Relaxed structures: Sr3Rh7Cu2

In Sr3Rh7Cu2 at 2.5 GPa, every Rh atom was replaced by Pd or Ir. Each began in the structure of Sr3Rh7Cu2, and the atoms and the lattice relaxed at 2.5 GPa within its symmetry.

Sr3Rh7Cu2 (R-3m), at 2.5 GPa, relaxed in r2SCAN+D3(BJ):
{"group": "R-3m", "cell": {"a": 5.313, "c": 25.243}, "sites": [["Cu", "6c", 0, 0, 0.3337], ["Rh", "3b", 0, 0, 0.5], ["Rh", "18h", 0.0022, 0.5011, 0.92], ["Sr", "3a", 0, 0, 0], ["Sr", "6c", 0, 0, 0.1405]]}

Sr3Rh7Cu2 (R-3m), at 2.5 GPa, relaxed in HSE12s:
{"group": "R-3m", "cell": {"a": 5.318, "c": 25.487}, "sites": [["Cu", "6c", 0, 0, 0.3341], ["Rh", "3b", 0, 0, 0.5], ["Rh", "18h", 0.0035, 0.5018, 0.918], ["Sr", "3a", 0, 0, 0], ["Sr", "6c", 0, 0, 0.1404]]}

Sr3Pd7Cu2 (R-3m), at 2.5 GPa, relaxed in r2SCAN:
{"group": "R-3m", "cell": {"a": 5.457, "c": 25.654}, "sites": [["Cu", "6c", 0, 0, 0.3332], ["Pd", "3b", 0, 0, 0.5], ["Pd", "18h", 0.0008, 0.5004, 0.921], ["Sr", "3a", 0, 0, 0], ["Sr", "6c", 0, 0, 0.14]]}

Sr3Pd7Cu2 (R-3m), at 2.5 GPa, relaxed in PBEsol:
{"group": "R-3m", "cell": {"a": 5.403, "c": 25.496}, "sites": [["Cu", "6c", 0, 0, 0.3332], ["Pd", "3b", 0, 0, 0.5], ["Pd", "18h", 0.0008, 0.5004, 0.9207], ["Sr", "3a", 0, 0, 0], ["Sr", "6c", 0, 0, 0.1402]]}

Sr3Pd7Cu2 (R-3m), at 2.5 GPa, relaxed in r2SCAN+D3(BJ):
{"group": "R-3m", "cell": {"a": 5.421, "c": 25.498}, "sites": [["Cu", "6c", 0, 0, 0.3333], ["Pd", "3b", 0, 0, 0.5], ["Pd", "18h", 0.001, 0.5005, 0.9209], ["Sr", "3a", 0, 0, 0], ["Sr", "6c", 0, 0, 0.1401]]}

Sr3Pd7Cu2 (R-3m), at 2.5 GPa, relaxed in HSE06:
{"group": "R-3m", "cell": {"a": 5.482, "c": 25.765}, "sites": [["Cu", "6c", 0, 0, 0.3333], ["Pd", "3b", 0, 0, 0.5], ["Pd", "18h", 0.0009, 0.5005, 0.9205], ["Sr", "3a", 0, 0, 0], ["Sr", "6c", 0, 0, 0.1396]]}

Sr3Ir7Cu2 (R-3m), at 2.5 GPa, relaxed in r2SCAN:
{"group": "R-3m", "cell": {"a": 5.343, "c": 25.601}, "sites": [["Cu", "6c", 0, 0, 0.3338], ["Ir", "3b", 0, 0, 0.5], ["Ir", "18h", 0.0031, 0.5016, 0.9198], ["Sr", "3a", 0, 0, 0], ["Sr", "6c", 0, 0, 0.1414]]}

Sr3Ir7Cu2 (R-3m), at 2.5 GPa, relaxed in PBEsol:
{"group": "R-3m", "cell": {"a": 5.308, "c": 25.44}, "sites": [["Cu", "6c", 0, 0, 0.3338], ["Ir", "3b", 0, 0, 0.5], ["Ir", "18h", 0.003, 0.5015, 0.9196], ["Sr", "3a", 0, 0, 0], ["Sr", "6c", 0, 0, 0.1416]]}

Sr3Ir7Cu2 (R-3m), at 2.5 GPa, relaxed in r2SCAN+D3(BJ):
{"group": "R-3m", "cell": {"a": 5.318, "c": 25.492}, "sites": [["Cu", "6c", 0, 0, 0.3338], ["Ir", "3b", 0, 0, 0.5], ["Ir", "18h", 0.0032, 0.5016, 0.9198], ["Sr", "3a", 0, 0, 0], ["Sr", "6c", 0, 0, 0.1414]]}

Sr3Ir7Cu2 (R-3m), at 2.5 GPa, relaxed in HSE06:
{"group": "R-3m", "cell": {"a": 5.306, "c": 25.865}, "sites": [["Cu", "6c", 0, 0, 0.334], ["Ir", "3b", 0, 0, 0.5], ["Ir", "18h", 0.004, 0.502, 0.9187], ["Sr", "3a", 0, 0, 0], ["Sr", "6c", 0, 0, 0.1412]]}

Sr3Ir7Cu2 (R-3m), at 2.5 GPa, relaxed in HSE12s:
{"group": "R-3m", "cell": {"a": 5.291, "c": 25.931}, "sites": [["Cu", "6c", 0, 0, 0.3341], ["Ir", "3b", 0, 0, 0.5], ["Ir", "18h", 0.0043, 0.5021, 0.9184], ["Sr", "3a", 0, 0, 0], ["Sr", "6c", 0, 0, 0.1411]]}
